Relaxed structures from a DFT study of Ti on W's site in WO3 (P21/c)

They can include metastable forms and reference structures, such as a clean host or a free molecule. Learned potentials proposed many of the starting structures, and made any amorphous part.

A periodic cell (O48TiW15, charge -2), relaxed in r2SCAN:
64
Lattice="0 -10.3897 0 10.5708 0 0.0118 5.0934 -5.1948 7.7434" pbc="T T T"
O 3.986 -6.823 0.043
O 9.228 -6.818 0.043
O 3.971 -1.66 0.027
O 9.261 -1.659 0.033
Ti 1.244 -9.184 1.599
O 2.46 -10.624 1.667
O 7.703 -10.556 1.687
O 5.04 -10.178 1.676
O 10.277 -10.226 1.666
W 6.54 -9.168 1.661
O 2.424 -5.382 1.668
O 7.722 -5.316 1.722
O 5.039 -4.979 1.707
O 10.321 -4.982 1.676
W 1.262 -3.976 1.659
W 6.528 -3.919 1.701
W 3.841 -11.727 2.202
W 9.279 -11.716 2.214
O 2.809 -7.98 2.186
O 8.053 -7.975 2.212
O 5.485 -7.571 2.192
O 10.723 -7.554 2.162
W 3.923 -6.601 2.213
W 9.221 -6.582 2.218
O 2.789 -2.833 2.23
O 8.068 -2.728 2.197
O 5.438 -2.352 2.167
O 10.771 -2.406 2.213
O 6.5 -9.442 3.835
O 11.782 -4.264 3.847
O 3.869 -11.332 3.929
O 9.199 -11.333 3.941
O 11.781 -9.444 3.859
O 3.872 -6.161 3.926
O 9.186 -6.158 3.937
O 6.5 -4.189 3.886
O 7.597 -12.761 5.549
O 12.861 -12.787 5.537
W 6.455 -9.009 5.538
W 11.735 -9.013 5.538
O 7.582 -7.598 5.532
O 12.868 -7.591 5.55
W 11.742 -3.818 5.548
O 4.873 -13.204 5.551
O 10.187 -13.226 5.565
O 4.9 -8.039 5.551
O 10.175 -8.035 5.557
W 6.447 -3.777 5.621
O 5.354 -5.433 6.041
O 7.975 -5.028 6.041
W 9.135 -11.61 6.075
W 14.42 -11.609 6.076
O 5.366 -10.606 6.077
O 10.653 -10.614 6.084
O 7.968 -10.201 6.064
O 13.247 -10.207 6.069
W 9.142 -6.42 6.069
W 14.413 -6.421 6.073
O 10.658 -5.416 6.085
O 13.247 -5.008 6.073
O 6.403 -13.981 7.616
O 11.695 -13.943 7.687
O 11.683 -8.751 7.713
O 6.417 -8.749 7.688

A periodic cell (O48TiW15), relaxed in r2SCAN:
64
Lattice="0 -10.3897 0 10.5708 0 0.0118 5.0934 -5.1948 7.7434" pbc="T T T"
O 9.171 -6.825 0.011
O 3.981 -1.675 0.004
O 9.244 -1.653 0.029
O 3.979 -6.835 0.086
O 0.831 -7.947 0.692
O 2.469 -10.601 1.518
O 5.037 -10.177 1.646
W 6.569 -9.212 1.643
O 5.079 -4.964 1.649
O 10.333 -5.008 1.599
W 1.285 -4.034 1.643
W 6.47 -3.817 1.622
O 7.703 -10.616 1.717
O 10.29 -10.278 1.736
O 2.471 -5.402 1.739
O 7.692 -5.365 1.663
Ti 11.831 -9.286 1.945
O 10.827 -7.506 1.992
W 9.058 -6.481 2.115
O 8.072 -2.821 2.146
O 5.454 -2.334 2.119
W 9.283 -11.778 2.234
W 3.824 -11.706 2.167
O 8.105 -8.014 2.189
O 5.555 -7.562 2.15
W 3.976 -6.64 2.248
O 2.791 -2.797 2.212
O 10.765 -2.457 2.189
O 2.899 -8.029 2.353
O 6.479 -9.442 3.82
O 9.228 -6.189 3.843
O 6.498 -4.258 3.754
O 11.754 -4.269 3.826
O 3.847 -11.313 3.881
O 11.763 -9.494 3.871
O 9.171 -11.455 3.964
O 4.023 -6.141 3.955
W 6.434 -3.865 5.437
O 12.888 -12.818 5.488
W 6.487 -9.035 5.526
O 10.209 -8.013 5.536
O 7.628 -7.633 5.49
O 12.91 -7.615 5.498
W 11.754 -3.836 5.528
O 4.921 -13.231 5.559
O 10.202 -13.233 5.607
W 11.754 -8.987 5.569
O 4.955 -8.002 5.599
O 7.567 -12.884 5.681
O 7.936 -10.274 6.027
O 13.247 -5.05 6.021
W 9.158 -11.642 6.117
W 14.401 -11.615 6.052
O 5.327 -10.605 6.055
O 10.622 -10.594 6.111
O 13.22 -10.224 6.057
W 9.133 -6.431 6.057
W 14.456 -6.418 6.084
O 10.627 -5.414 6.059
O 7.918 -5.051 6.051
O 5.381 -5.335 6.193
O 11.698 -8.695 7.638
O 11.759 -13.998 7.673
O 6.492 -8.802 7.68

A periodic cell (O48TiW15, charge +2), relaxed in r2SCAN:
64
Lattice="0 -10.3897 0 10.5708 0 0.0118 5.0934 -5.1948 7.7434" pbc="T T T"
O 9.349 -6.846 0.025
O 4.09 -1.612 0.039
O 9.129 -1.586 0.027
O 3.802 -6.819 0.069
O 2.756 -8.999 1.033
O 2.474 -10.35 1.499
O 7.69 -5.421 1.537
O 10.233 -10.165 1.64
W 6.424 -8.983 1.641
W 1.096 -3.794 1.643
O 5.037 -10.188 1.702
O 2.358 -5.337 1.73
O 10.263 -4.966 1.694
O 5.006 -4.931 1.689
W 6.698 -3.935 1.667
O 7.619 -10.575 1.751
O 5.446 -7.503 2.031
O 2.693 -2.63 2.04
O 8.089 -8.001 2.098
W 3.867 -6.294 2.103
O 10.641 -2.341 2.095
W 4.022 -11.774 2.188
W 9.077 -11.558 2.189
Ti 11.592 -9.178 2.237
O 10.804 -7.513 2.168
W 9.226 -6.576 2.169
O 8.058 -2.823 2.197
O 2.938 -8.206 2.285
O 5.458 -2.439 2.276
O 6.553 -4.415 3.727
O 6.459 -9.296 3.781
O 11.75 -4.103 3.774
O 3.825 -11.376 3.892
O 9.116 -11.331 3.922
O 3.846 -6.196 3.854
O 9.094 -6.195 3.874
O 11.705 -9.662 3.97
W 6.572 -3.991 5.411
W 6.393 -8.962 5.504
O 12.856 -7.645 5.508
W 11.682 -3.766 5.499
O 4.973 -13.275 5.605
O 10.16 -13.151 5.561
O 7.548 -12.877 5.552
O 12.882 -12.791 5.568
O 4.864 -7.964 5.553
O 10.21 -8.039 5.582
O 7.58 -7.594 5.59
W 11.864 -9.112 5.719
W 14.523 -11.781 6.043
O 5.297 -10.579 5.96
O 7.852 -10.235 6.003
O 10.585 -5.369 5.955
O 13.173 -5.025 5.965
W 9.054 -11.587 6.095
O 13.206 -10.26 6.116
W 9.219 -6.555 6.051
W 14.372 -6.377 6.074
O 5.31 -5.352 6.123
O 7.893 -5.059 6.083
O 10.532 -10.578 6.221
O 11.65 -13.985 7.649
O 6.316 -8.773 7.654
O 11.691 -8.674 7.703

A periodic cell (O48TiW15, charge -1, atomic moments summing to 0.8 μB), relaxed in r2SCAN:
64
Lattice="0 -10.3897 0 10.5708 0 0.0118 5.0934 -5.1948 7.7434" pbc="T T T"
O 3.971 -6.821 0.031
O 9.175 -6.784 0.041
O 3.931 -1.62 0.025
O 9.258 -1.642 0.023
W 1.252 -3.98 1.649
W 6.524 -3.923 1.648
O 2.456 -10.606 1.659
O 7.701 -10.56 1.689
O 5.03 -10.172 1.675
O 10.28 -10.225 1.681
W 6.532 -9.17 1.653
O 2.432 -5.372 1.673
O 7.72 -5.341 1.722
O 5.046 -4.973 1.657
O 10.316 -4.98 1.666
Ti 1.212 -9.183 1.77
O 10.731 -7.551 2.046
O 5.456 -2.352 2.093
W 3.861 -11.742 2.193
W 9.26 -11.734 2.21
O 2.816 -7.976 2.213
O 8.063 -7.984 2.217
O 5.495 -7.558 2.171
W 3.922 -6.598 2.203
W 9.191 -6.573 2.196
O 2.795 -2.82 2.222
O 8.069 -2.752 2.166
O 10.767 -2.405 2.204
O 6.492 -9.431 3.833
O 11.76 -9.43 3.849
O 11.778 -4.252 3.844
O 6.468 -4.18 3.811
O 3.898 -11.371 3.923
O 9.191 -11.353 3.934
O 9.209 -6.184 3.924
O 3.894 -6.149 3.913
O 7.584 -12.77 5.518
O 12.872 -12.782 5.526
W 6.453 -8.996 5.534
W 11.745 -9.001 5.548
O 7.569 -7.58 5.528
O 12.855 -7.576 5.526
W 6.479 -3.81 5.533
W 11.749 -3.805 5.543
O 10.187 -13.225 5.574
O 4.889 -8.039 5.553
O 10.164 -8.027 5.583
O 4.915 -13.226 5.672
O 13.252 -10.188 6.02
O 5.367 -5.426 6.027
O 7.966 -4.997 6.014
W 9.136 -11.604 6.068
W 14.419 -11.6 6.079
O 5.357 -10.602 6.085
O 10.652 -10.606 6.071
O 7.963 -10.2 6.05
W 9.151 -6.426 6.061
W 14.423 -6.41 6.066
O 10.644 -5.412 6.085
O 13.246 -5.004 6.061
O 6.519 -14.039 7.651
O 11.705 -13.945 7.685
O 11.713 -8.758 7.666
O 6.418 -8.749 7.685

A periodic cell (O48TiW15, charge +1, atomic moments summing to 0.8 μB), relaxed in r2SCAN:
64
Lattice="0 -10.3897 0 10.5708 0 0.0118 5.0934 -5.1948 7.7434" pbc="T T T"
O 9.18 -6.82 0.037
O 9.259 -1.641 0.024
O 3.971 -6.84 0.078
O 0.801 -7.86 0.799
O 2.461 -10.633 1.496
W 6.575 -9.21 1.64
O 7.62 -5.354 1.646
O 10.343 -5.05 1.615
O 5.047 -4.932 1.644
W 1.291 -4.035 1.647
W 6.411 -3.772 1.628
O 7.729 -10.605 1.717
O 10.325 -10.261 1.715
O 5.039 -10.174 1.652
O 2.472 -5.417 1.73
O 10.824 -7.585 1.994
Ti 11.861 -9.384 2.069
O 5.559 -7.558 2.126
W 8.975 -6.402 2.109
O 8.079 -2.827 2.127
W 9.272 -11.798 2.216
W 3.82 -11.7 2.175
O 8.132 -8.001 2.175
W 3.97 -6.655 2.226
O 2.817 -2.811 2.2
O 10.772 -2.462 2.168
O 5.481 -2.285 2.151
O 2.879 -8.048 2.317
O 6.493 -4.237 3.727
O 6.491 -9.431 3.807
O 9.173 -6.132 3.837
O 11.766 -4.263 3.818
O 9.184 -11.459 3.94
O 3.834 -11.317 3.889
O 11.806 -9.586 3.914
O 4.011 -6.166 3.93
W 6.444 -3.865 5.42
O 12.904 -12.818 5.495
W 6.491 -9.039 5.516
O 10.22 -8.002 5.493
O 7.631 -7.635 5.502
O 12.914 -7.626 5.497
W 11.766 -3.837 5.523
O 4.939 -13.235 5.601
O 10.218 -13.224 5.598
W 11.749 -8.98 5.613
O 4.956 -8.012 5.592
O 7.576 -12.886 5.664
O 5.33 -10.611 6.045
O 7.935 -10.284 6.01
O 10.623 -5.407 6.041
O 13.251 -5.061 6.006
W 9.164 -11.649 6.109
W 14.398 -11.611 6.071
O 10.617 -10.585 6.131
O 13.227 -10.22 6.104
W 9.123 -6.417 6.054
W 14.476 -6.421 6.074
O 7.909 -5.041 6.068
O 5.391 -5.344 6.161
O 11.664 -8.657 7.639
O 11.761 -14.012 7.669
O 6.485 -8.817 7.687
O 9.1 -6.872 7.742

A periodic cell (O120TiW39, charge -2), relaxed in r2SCAN:
160
Lattice="5.0934 -10.3897 7.7434 -10.3788 -5.1948 -7.7494 5.4774 -10.3897 -7.7316" pbc="T T T"
Ti -3.652 -14.345 -13.876
O -1.031 -16.566 -11.552
O -3.701 -14.625 -11.629
O -6.305 -11.368 -11.555
O 0 -18.405 -9.897
O -2.598 -17.99 -9.934
W -3.749 -14.208 -9.948
W 1.536 -14.195 -9.942
O -5.289 -13.211 -9.905
O 0.002 -13.211 -9.904
O -2.597 -12.794 -9.917
W -1.068 -21.991 -9.401
O -2.23 -20.587 -9.424
W -1.065 -16.792 -9.408
O -4.822 -15.806 -9.404
O 0.464 -15.806 -9.429
O -2.222 -15.393 -9.419
W -6.343 -11.608 -9.407
W -1.081 -11.602 -9.408
O -4.82 -10.609 -9.424
O -7.51 -10.207 -9.429
O -2.223 -10.192 -9.445
O 1.516 -19.157 -7.782
O 1.508 -13.964 -7.797
O -3.777 -8.767 -7.806
O -1.138 -22.4 -7.695
O -1.121 -17.191 -7.696
O -3.777 -13.963 -7.741
O -6.412 -12.019 -7.697
O -1.158 -11.989 -7.695
O 4.152 -12.035 -7.696
O -6.411 -6.839 -7.71
O -0.077 -20.565 -6.057
W 1.447 -19.574 -6.073
O 5.204 -15.379 -6.053
W 1.493 -14.299 -6.068
O -5.37 -10.187 -6.075
O -0.088 -10.152 -6.05
O 5.16 -10.216 -6.052
W 1.45 -9.178 -6.073
W -3.9 -9.106 -6.081
O -7.941 -5.446 -6.051
O -5.338 -5 -6.06
O 2.611 -20.969 -6.041
O -2.663 -15.757 -6.021
O 2.61 -15.759 -6.031
O -0.054 -15.364 -6.025
W -3.836 -14.374 -6.032
O 2.577 -10.584 -6.031
O -2.684 -10.531 -6.01
O 3 -23.585 -5.558
O 0.358 -23.156 -5.568
O -2.305 -18.338 -5.567
O 0.384 -17.972 -5.564
O 2.944 -13.149 -5.584
O 0.325 -12.757 -5.597
O -2.314 -7.954 -5.553
O -4.923 -7.579 -5.609
O 0.372 -7.565 -5.564
W -1.135 -22.187 -5.524
O 2.97 -18.373 -5.539
W 4.109 -16.961 -5.526
W -1.119 -16.932 -5.532
O -2.338 -13.149 -5.52
O -4.927 -12.77 -5.537
O 5.655 -12.805 -5.532
W -6.451 -11.779 -5.531
W -1.207 -11.729 -5.529
W 4.201 -11.699 -5.531
O -7.59 -8.044 -5.528
O 2.96 -7.979 -5.545
W -1.153 -6.567 -5.527
W -6.563 -6.535 -5.55
O 1.401 -19.809 -3.916
O -3.884 -14.598 -3.869
O 1.405 -14.584 -3.906
O 6.678 -14.633 -3.897
O -3.904 -9.398 -3.915
O 1.392 -9.406 -3.908
O -3.891 -4.219 -3.921
O 4.073 -21.768 -3.812
O -1.182 -16.564 -3.813
O 4.078 -16.559 -3.812
O 4.085 -11.368 -3.8
O -6.515 -11.338 -3.827
O -1.193 -11.342 -3.81
O -1.202 -6.165 -3.811
W 1.345 -19.39 -2.207
W 6.633 -19.401 -2.192
O -0.186 -18.409 -2.188
O 5.099 -18.404 -2.162
O -2.784 -17.991 -2.194
O 2.499 -17.987 -2.189
O 7.778 -17.991 -2.174
W 1.344 -14.195 -2.195
W 6.634 -14.201 -2.193
O -5.491 -13.188 -2.201
O -0.188 -13.203 -2.169
O 5.096 -13.211 -2.166
O -2.778 -12.765 -2.199
O 2.497 -12.794 -2.169
W -3.941 -8.999 -2.206
W 1.345 -9 -2.198
O -0.191 -8.012 -2.167
O -2.791 -7.595 -2.193
O 2.496 -7.599 -2.182
W 1.357 -3.809 -2.203
O -0.185 -2.83 -2.18
O -2.792 -2.412 -2.2
W -3.942 -14.162 -2.137
O 5.549 -20.999 -1.679
O 8.148 -20.599 -1.683
W -1.253 -16.79 -1.667
W 4.028 -16.798 -1.658
O -5.023 -15.817 -1.7
O 0.287 -15.807 -1.677
O 5.556 -15.805 -1.669
O -2.392 -15.398 -1.707
O 2.876 -15.395 -1.692
W -1.258 -11.592 -1.665
W 4.028 -11.601 -1.659
O -5.017 -10.605 -1.685
O 0.278 -10.603 -1.678
O -2.411 -10.188 -1.694
O 2.872 -10.199 -1.695
W -1.259 -6.402 -1.664
O 0.27 -5.413 -1.674
O -2.417 -5.005 -1.696
O -3.97 -13.994 -0.121
O 6.602 -19.164 -0.045
O 1.32 -13.964 -0.049
O 6.603 -13.949 -0.045
O -1.315 -11.999 0.044
O 1.321 -8.765 -0.048
O -1.335 -6.816 0.045
O 1.318 -3.568 -0.043
O 3.965 -17.2 0.053
O 3.96 -12.005 0.054
O 2.438 -15.75 1.698
O 7.714 -15.752 1.689
O 5.038 -15.359 1.701
W 1.247 -14.373 1.665
W 6.572 -14.358 1.669
O 2.416 -10.567 1.701
O -0.268 -10.173 1.678
O 5.014 -10.175 1.715
W 1.239 -9.181 1.663
O 2.4 -5.406 1.678
W 1.258 -3.994 1.664
O 2.782 -13.173 2.195
O 0.198 -12.766 2.171
O 5.463 -12.764 2.19
W -1.372 -11.813 2.207
W 3.933 -11.777 2.218
O 2.774 -7.979 2.206
O 0.168 -7.572 2.168
O 6.51 -14.611 3.833
O 1.201 -9.41 3.827
O 3.87 -11.371 3.928
W 3.844 -11.606 6.077

A periodic cell (O120TiW39), relaxed in r2SCAN:
160
Lattice="5.0934 -10.3897 7.7434 -10.3788 -5.1948 -7.7494 5.4774 -10.3897 -7.7316" pbc="T T T"
Ti -3.625 -14.507 -13.533
O -1.051 -16.53 -11.568
O -3.765 -14.664 -11.608
O -6.187 -11.449 -11.622
O -2.59 -12.79 -9.976
O 0.014 -18.379 -9.897
O -2.591 -17.979 -9.943
W -3.74 -14.177 -9.899
W 1.534 -14.172 -9.943
O -5.275 -13.197 -9.883
O 0.017 -13.17 -9.909
O -2.231 -20.575 -9.473
O -7.511 -10.2 -9.519
W -1.075 -21.968 -9.419
W -1.063 -16.785 -9.405
O -4.84 -15.777 -9.354
O 0.449 -15.77 -9.441
O -2.235 -15.387 -9.418
W -6.347 -11.59 -9.419
W -1.069 -11.562 -9.411
O -4.838 -10.575 -9.427
O -2.238 -10.18 -9.449
O 1.545 -19.148 -7.772
O -3.748 -13.895 -7.825
O 1.512 -13.94 -7.794
O -3.789 -8.748 -7.801
O -1.225 -22.345 -7.702
O -1.109 -17.183 -7.696
O -6.445 -11.979 -7.711
O -1.178 -11.984 -7.709
O 4.118 -12.019 -7.684
O -6.393 -6.846 -7.715
O 1.016 -23.534 -7.034
O -7.905 -5.419 -6.183
O -0.078 -20.529 -6.084
W 1.458 -19.575 -6.067
O -2.675 -15.741 -6.096
O 5.204 -15.378 -6.083
W -3.829 -14.353 -6.127
W 1.473 -14.301 -6.073
O -5.377 -10.161 -6.074
W 1.43 -9.175 -6.073
W -3.883 -9.13 -6.086
O -5.325 -4.979 -6.059
O 2.605 -20.983 -6.008
O 2.598 -15.749 -6.036
O -0.069 -15.346 -6.033
O 2.571 -10.574 -6.018
O -2.698 -10.532 -6.022
O 5.178 -10.254 -6.049
O -0.112 -10.154 -6.04
O 0.421 -23.095 -5.793
W -1.3 -22.07 -5.61
O -2.306 -18.328 -5.565
O -2.347 -13.153 -5.563
O 2.926 -13.145 -5.552
O -4.922 -12.762 -5.595
O 0.322 -12.746 -5.587
O 2.951 -7.974 -5.55
O -4.932 -7.559 -5.59
O 0.364 -7.552 -5.572
O 2.971 -18.358 -5.525
O 0.376 -17.948 -5.537
W -1.121 -16.925 -5.527
W 4.092 -16.934 -5.522
O 5.622 -12.821 -5.525
W -6.453 -11.772 -5.534
W -1.203 -11.737 -5.523
W 4.163 -11.716 -5.5
O -7.608 -8.001 -5.525
O -2.328 -7.943 -5.547
W -6.509 -6.558 -5.546
W -1.171 -6.561 -5.525
O 3.063 -23.624 -5.389
O -3.895 -14.643 -3.976
O 1.384 -19.789 -3.914
O 1.383 -14.578 -3.904
O 6.655 -14.615 -3.906
O -3.909 -9.391 -3.915
O 1.372 -9.401 -3.907
O -3.887 -4.188 -3.918
O 4.116 -21.704 -3.798
O -1.243 -16.503 -3.819
O 4.074 -16.525 -3.814
O -6.466 -11.367 -3.818
O -1.257 -11.389 -3.8
O 4.084 -11.341 -3.784
O -1.2 -6.15 -3.813
W -3.961 -14.248 -2.289
W 1.338 -19.361 -2.208
W 6.62 -19.369 -2.198
O -0.187 -18.356 -2.201
O 5.102 -18.365 -2.166
O -2.783 -17.97 -2.195
O 2.503 -17.973 -2.188
O 7.795 -17.987 -2.199
W 1.344 -14.17 -2.198
W 6.624 -14.176 -2.208
O -0.197 -13.18 -2.158
O 5.099 -13.177 -2.155
O 2.495 -12.777 -2.185
W -3.932 -8.99 -2.206
W 1.345 -8.983 -2.201
O -0.174 -7.977 -2.16
O -2.772 -7.597 -2.199
O 2.512 -7.593 -2.219
W 1.342 -3.781 -2.204
O -0.17 -2.757 -2.164
O -2.766 -2.384 -2.204
O -5.452 -13.211 -2.137
O -2.82 -12.852 -2.089
O 8.144 -20.575 -1.677
W -1.274 -16.774 -1.657
O 0.233 -15.759 -1.674
O 5.542 -15.766 -1.654
O 2.85 -15.381 -1.691
O -5.033 -10.586 -1.671
O 0.231 -10.581 -1.666
O -2.447 -10.219 -1.694
O 2.849 -10.19 -1.677
W -1.264 -6.381 -1.662
O 0.255 -5.367 -1.668
O -2.432 -4.993 -1.695
O 5.552 -20.964 -1.647
W 4.021 -16.768 -1.65
O -5.02 -15.734 -1.59
O -2.483 -15.378 -1.604
W -1.27 -11.603 -1.631
W 4.02 -11.579 -1.635
O 6.598 -19.152 -0.039
O 1.333 -13.938 -0.043
O 6.626 -13.933 -0.041
O 1.329 -8.732 -0.047
O -1.343 -6.805 0.043
O 1.344 -3.562 -0.043
O 3.949 -17.179 0.055
O -1.337 -12.005 0.081
O 3.924 -12.008 0.067
O 5.023 -10.148 1.63
O 2.46 -15.711 1.709
O 5.053 -15.341 1.684
W 1.245 -14.342 1.669
W 6.474 -14.221 1.683
O 2.408 -10.537 1.724
O -0.267 -10.147 1.655
W 1.194 -9.126 1.663
O 2.407 -5.384 1.715
W 1.247 -3.982 1.663
O 7.688 -15.724 1.785
O 5.462 -12.703 2.147
O 0.23 -12.726 2.164
W -1.376 -11.822 2.239
W 3.859 -11.688 2.218
O 2.778 -7.965 2.212
O 0.169 -7.544 2.173
O 2.801 -13.135 2.25
O 6.459 -14.549 3.826
O 1.18 -9.397 3.827
O 3.923 -11.284 3.928
W 3.814 -11.583 6.105

A periodic cell (O120TiW39, charge +2), relaxed in r2SCAN:
160
Lattice="5.0934 -10.3897 7.7434 -10.3788 -5.1948 -7.7494 5.4774 -10.3897 -7.7316" pbc="T T T"
Ti -3.917 -14.371 -13.303
O -0.993 -16.505 -11.571
O -6.273 -11.41 -11.563
O -3.769 -14.79 -11.534
W 1.579 -14.207 -9.956
O 0.054 -18.397 -9.931
O -2.544 -17.99 -9.933
O -5.246 -13.211 -9.877
O 0.045 -13.216 -9.915
O -2.573 -12.84 -9.948
W -3.736 -14.199 -9.804
O -2.191 -20.597 -9.462
O -7.493 -10.197 -9.455
O -2.21 -10.237 -9.463
W -1.033 -21.988 -9.386
W -1.022 -16.799 -9.396
O 0.496 -15.797 -9.423
O -2.201 -15.412 -9.388
W -6.336 -11.577 -9.401
W -1.027 -11.62 -9.419
O -4.808 -10.595 -9.429
O -4.827 -15.806 -9.306
O 1.544 -19.187 -7.775
O 1.554 -13.967 -7.789
O -3.733 -13.923 -7.801
O -3.726 -8.762 -7.78
O -1.149 -22.364 -7.676
O -1.069 -17.22 -7.692
O -6.388 -11.968 -7.687
O -1.097 -12.013 -7.709
O 4.144 -12.047 -7.68
O -6.353 -6.814 -7.695
O -7.897 -5.179 -6.241
O 2.602 -21.055 -6.052
W 1.478 -19.624 -6.073
O -2.664 -15.784 -6.09
O 2.634 -15.793 -6.056
O -0.055 -15.373 -6.066
O 5.255 -15.394 -6.053
W -3.806 -14.408 -6.094
W 1.5 -14.381 -6.085
O -2.661 -10.601 -6.075
O 5.129 -10.207 -6.092
W 1.448 -9.216 -6.071
W -3.693 -9.137 -6.068
O -0.074 -20.553 -6.039
O 2.569 -10.618 -6.027
O -0.104 -10.174 -6.021
O -5.308 -10.133 -6.018
O 0.393 -23.109 -5.66
O -2.273 -18.361 -5.567
O 3.009 -18.413 -5.554
O -2.304 -13.196 -5.57
O -4.885 -12.768 -5.588
O 0.382 -12.787 -5.567
O -2.267 -7.969 -5.571
O 2.983 -8 -5.55
O -7.653 -7.805 -5.612
O 0.405 -7.574 -5.554
O 3.121 -23.803 -5.506
W -1.206 -22.151 -5.541
O 0.419 -17.978 -5.542
W -1.074 -16.971 -5.535
W 4.14 -17 -5.531
O 2.962 -13.184 -5.531
O 5.636 -12.802 -5.539
W -1.134 -11.809 -5.524
W 4.142 -11.779 -5.498
W -6.304 -11.651 -5.543
O -4.886 -7.585 -5.513
W -6.347 -6.556 -5.537
W -1.07 -6.529 -5.538
O -3.894 -14.654 -3.993
O 4.047 -21.856 -3.869
O 1.43 -19.814 -3.922
O 1.412 -14.63 -3.927
O 6.723 -14.576 -3.921
O -3.82 -9.426 -3.916
O 1.421 -9.418 -3.91
O -3.856 -4.226 -3.931
O 4.091 -16.573 -3.828
O -1.19 -16.545 -3.832
O -6.409 -11.396 -3.812
O -1.228 -11.431 -3.807
O 4.104 -11.358 -3.793
O -1.167 -6.168 -3.827
W -3.918 -14.287 -2.295
W 1.39 -19.398 -2.217
W 6.672 -19.386 -2.199
O -0.144 -18.388 -2.177
O 5.148 -18.391 -2.178
O -2.748 -17.997 -2.189
O 2.55 -18.016 -2.185
O 7.842 -18.006 -2.171
W 1.382 -14.208 -2.224
W 6.673 -14.184 -2.212
O -0.155 -13.215 -2.171
O 5.143 -13.191 -2.155
O 2.535 -12.817 -2.213
W -3.899 -9.008 -2.21
W 1.382 -9.009 -2.203
O -0.146 -8.011 -2.165
O -2.736 -7.623 -2.181
O 2.537 -7.617 -2.173
W 1.366 -3.794 -2.208
O -0.152 -2.785 -2.175
O -2.742 -2.409 -2.209
O -5.397 -13.247 -2.061
O -2.783 -12.892 -2.081
O 5.569 -21.003 -1.735
O 8.173 -20.603 -1.664
W -1.221 -16.813 -1.66
W 4.071 -16.791 -1.663
O 0.274 -15.786 -1.678
O 5.583 -15.784 -1.692
O -2.441 -15.42 -1.657
O 2.884 -15.418 -1.703
W -1.229 -11.627 -1.661
O -4.988 -10.609 -1.674
O 0.266 -10.612 -1.678
O -2.404 -10.252 -1.697
O 2.869 -10.226 -1.675
W -1.22 -6.411 -1.656
O 0.294 -5.401 -1.688
O -2.389 -5.02 -1.703
O -4.984 -15.769 -1.586
W 4.04 -11.619 -1.624
O 1.388 -13.96 -0.051
O 1.335 -3.583 -0.051
O 6.601 -19.197 -0.037
O 4.018 -17.196 0.047
O 6.652 -13.958 -0.04
O 1.358 -8.766 -0.03
O 3.933 -12.053 0.074
O -1.289 -12.028 0.07
O -1.283 -6.82 0.051
O -2.533 -14.228 1.005
O 5.028 -10.166 1.641
O 2.463 -15.772 1.686
O 7.71 -15.763 1.729
O -0.212 -15.369 1.657
O 5.053 -15.345 1.695
W 1.321 -14.371 1.652
W 6.585 -14.309 1.674
O 2.437 -10.577 1.712
W 1.439 -9.052 1.696
O 2.485 -5.321 1.741
W 1.267 -3.977 1.661
O -0.23 -10.14 1.752
O 0.251 -12.753 2.14
W -1.176 -11.633 2.129
O 2.834 -7.938 2.149
O 2.822 -13.183 2.244
O 5.5 -12.743 2.165
W 3.947 -11.767 2.227
O 0.205 -7.587 2.183
O 6.508 -14.581 3.825
O 1.274 -9.394 3.821
O 3.95 -11.327 3.928
W 3.847 -11.61 6.108
